Relaxed structures: PdSi

Films of PdSi with (001) faces were cut to different thicknesses. Each has the bulk's composition, and bare surfaces. The in-plane lattice was held at the bulk's, and all atoms relaxed.

The (001) surface of PdSi (Pnma), 18.3 Å film, relaxed in PBEsol:
24
Lattice="5.544 0 0 0 3.4509 0 0 0 30.3524" pbc="T T F"
Si 4.515 2.588 6.646
Pd 2.857 0.863 7.309
Pd 0.023 0.863 7.97
Si 1.765 2.588 8.591
Si 3.769 0.863 9.563
Pd 5.523 2.588 10.279
Pd 2.745 2.588 10.978
Si 0.984 0.863 11.688
Si 4.56 2.588 12.596
Pd 2.8 0.863 13.292
Pd 0.027 0.863 14.026
Si 1.792 2.588 14.721
Si 3.752 0.863 15.632
Pd 5.517 2.588 16.327
Pd 2.744 2.588 17.06
Si 0.984 0.863 17.757
Si 4.56 2.588 18.664
Pd 2.799 0.863 19.374
Pd 0.021 0.863 20.074
Si 1.775 2.588 20.79
Si 3.779 0.863 21.761
Pd 5.521 2.588 22.382
Pd 2.687 2.588 23.044
Si 1.029 0.863 23.706
